Relaxed structures: Ti3MoCu2

In Ti3MoCu2, a fraction x of the Cu atoms was replaced by Ni. Every composition used one cell of 12 atoms with 4 of these sites, and the atoms and the lattice relaxed.

Ti6Mo2Cu3Ni (I4mm), relaxed in PBEsol:
{"group": "I4mm", "cell": {"a": 4.42, "c": 17.582}, "sites": [["Cu", "2a", 0, 0, 0.4206], ["Cu", "2a", 0, 0, 0.5812], ["Cu", "2a", 0, 0, 0.9209], ["Mo", "2a", 0, 0, 0.2489], ["Mo", "2a", 0, 0, 0.7503], ["Ni", "2a", 0, 0, 0.0754], ["Ti", "4b", 0, 0.5, 0.0017], ["Ti", "4b", 0, 0.5, 0.1669], ["Ti", "4b", 0, 0.5, 0.3328]]}

Ti6Mo2Cu3Ni (I4mm), relaxed in r2SCAN+rVV10:
{"group": "I4mm", "cell": {"a": 4.431, "c": 17.734}, "sites": [["Cu", "2a", 0, 0, 0.4205], ["Cu", "2a", 0, 0, 0.5813], ["Cu", "2a", 0, 0, 0.9209], ["Mo", "2a", 0, 0, 0.2487], ["Mo", "2a", 0, 0, 0.7504], ["Ni", "2a", 0, 0, 0.0754], ["Ti", "4b", 0, 0.5, 0.0018], ["Ti", "4b", 0, 0.5, 0.1667], ["Ti", "4b", 0, 0.5, 0.3329]]}

Ti6Mo2Cu3Ni (I4mm), relaxed in HSE06:
{"group": "I4mm", "cell": {"a": 4.448, "c": 17.9}, "sites": [["Cu", "2a", 0, 0, 0.4204], ["Cu", "2a", 0, 0, 0.5819], ["Cu", "2a", 0, 0, 0.9213], ["Mo", "2a", 0, 0, 0.2479], ["Mo", "2a", 0, 0, 0.7505], ["Ni", "2a", 0, 0, 0.0732], ["Ti", "4b", 0, 0.5, 0.0029], ["Ti", "4b", 0, 0.5, 0.1688], ["Ti", "4b", 0, 0.5, 0.3307]]}

Ti6Mo2Cu3Ni (I4mm), relaxed in HSEsol:
{"group": "I4mm", "cell": {"a": 4.41, "c": 17.678}, "sites": [["Cu", "2a", 0, 0, 0.4205], ["Cu", "2a", 0, 0, 0.5816], ["Cu", "2a", 0, 0, 0.9215], ["Mo", "2a", 0, 0, 0.2475], ["Mo", "2a", 0, 0, 0.7508], ["Ni", "2a", 0, 0, 0.0734], ["Ti", "4b", 0, 0.5, 0.0027], ["Ti", "4b", 0, 0.5, 0.1683], ["Ti", "4b", 0, 0.5, 0.3313]]}

Ti3MoCuNi (I4/mmm), relaxed in PBEsol:
{"group": "I4/mmm", "cell": {"a": 4.404, "c": 17.518}, "sites": [["Cu", "4e", 0, 0, 0.1696], ["Mo", "2a", 0, 0, 0], ["Mo", "2b", 0, 0, 0.5], ["Ni", "4e", 0, 0, 0.3252], ["Ti", "4d", 0, 0.5, 0.25], ["Ti", "8g", 0, 0.5, 0.0836]]}

Ti3MoCuNi (I4/mmm), relaxed in r2SCAN+rVV10:
{"group": "I4/mmm", "cell": {"a": 4.416, "c": 17.653}, "sites": [["Cu", "4e", 0, 0, 0.1696], ["Mo", "2a", 0, 0, 0], ["Mo", "2b", 0, 0, 0.5], ["Ni", "4e", 0, 0, 0.3253], ["Ti", "4d", 0, 0.5, 0.25], ["Ti", "8g", 0, 0.5, 0.0838]]}

Ti3MoCuNi (I4/mmm), relaxed in HSE06:
{"group": "I4/mmm", "cell": {"a": 4.435, "c": 17.742}, "sites": [["Cu", "4e", 0, 0, 0.1693], ["Mo", "2a", 0, 0, 0], ["Mo", "2b", 0, 0, 0.5], ["Ni", "4e", 0, 0, 0.3242], ["Ti", "4d", 0, 0.5, 0.25], ["Ti", "8g", 0, 0.5, 0.0822]]}

Ti3MoCuNi (I4/mmm), relaxed in HSEsol:
{"group": "I4/mmm", "cell": {"a": 4.399, "c": 17.515}, "sites": [["Cu", "4e", 0, 0, 0.1697], ["Mo", "2a", 0, 0, 0], ["Mo", "2b", 0, 0, 0.5], ["Ni", "4e", 0, 0, 0.3244], ["Ti", "4d", 0, 0.5, 0.25], ["Ti", "8g", 0, 0.5, 0.0826]]}

Ti6Mo2CuNi3 (I4mm), relaxed in PBEsol:
{"group": "I4mm", "cell": {"a": 4.383, "c": 17.497}, "sites": [["Cu", "2a", 0, 0, 0.92], ["Mo", "2a", 0, 0, 0.2502], ["Mo", "2a", 0, 0, 0.7494], ["Ni", "2a", 0, 0, 0.0764], ["Ni", "2a", 0, 0, 0.4239], ["Ni", "2a", 0, 0, 0.5779], ["Ti", "4b", 0, 0.5, 0.0015], ["Ti", "4b", 0, 0.5, 0.1654], ["Ti", "4b", 0, 0.5, 0.3342]]}

Ti6Mo2CuNi3 (I4mm), relaxed in r2SCAN+rVV10:
{"group": "I4mm", "cell": {"a": 4.397, "c": 17.615}, "sites": [["Cu", "2a", 0, 0, 0.9202], ["Mo", "2a", 0, 0, 0.2503], ["Mo", "2a", 0, 0, 0.7493], ["Ni", "2a", 0, 0, 0.0763], ["Ni", "2a", 0, 0, 0.4241], ["Ni", "2a", 0, 0, 0.5777], ["Ti", "4b", 0, 0.5, 0.0015], ["Ti", "4b", 0, 0.5, 0.1651], ["Ti", "4b", 0, 0.5, 0.3345]]}

Ti6Mo2CuNi3 (I4mm), relaxed in HSE06:
{"group": "I4mm", "cell": {"a": 4.416, "c": 17.654}, "sites": [["Cu", "2a", 0, 0, 0.9197], ["Mo", "2a", 0, 0, 0.2504], ["Mo", "2a", 0, 0, 0.7489], ["Ni", "2a", 0, 0, 0.0752], ["Ni", "2a", 0, 0, 0.425], ["Ni", "2a", 0, 0, 0.5768], ["Ti", "4b", 0, 0.5, 0.002], ["Ti", "4b", 0, 0.5, 0.1667], ["Ti", "4b", 0, 0.5, 0.3333]]}

Ti6Mo2CuNi3 (I4mm), relaxed in HSEsol:
{"group": "I4mm", "cell": {"a": 4.376, "c": 17.47}, "sites": [["Cu", "2a", 0, 0, 0.92], ["Mo", "2a", 0, 0, 0.2506], ["Mo", "2a", 0, 0, 0.7487], ["Ni", "2a", 0, 0, 0.0753], ["Ni", "2a", 0, 0, 0.4248], ["Ni", "2a", 0, 0, 0.5768], ["Ti", "4b", 0, 0.5, 0.002], ["Ti", "4b", 0, 0.5, 0.1663], ["Ti", "4b", 0, 0.5, 0.3336]]}

Ti3MoNi2 (P4/mmm), relaxed in HSE06:
{"group": "P4/mmm", "cell": {"a": 3.109, "c": 8.784}, "sites": [["Mo", "1d", 0.5, 0.5, 0.5], ["Ni", "2h", 0.5, 0.5, 0.1521], ["Ti", "1a", 0, 0, 0], ["Ti", "2g", 0, 0, 0.3315]]}

Ti3MoNi2 (P4/mmm), relaxed in HSEsol:
{"group": "P4/mmm", "cell": {"a": 3.082, "c": 8.691}, "sites": [["Mo", "1d", 0.5, 0.5, 0.5], ["Ni", "2h", 0.5, 0.5, 0.1522], ["Ti", "1a", 0, 0, 0], ["Ti", "2g", 0, 0, 0.3307]]}
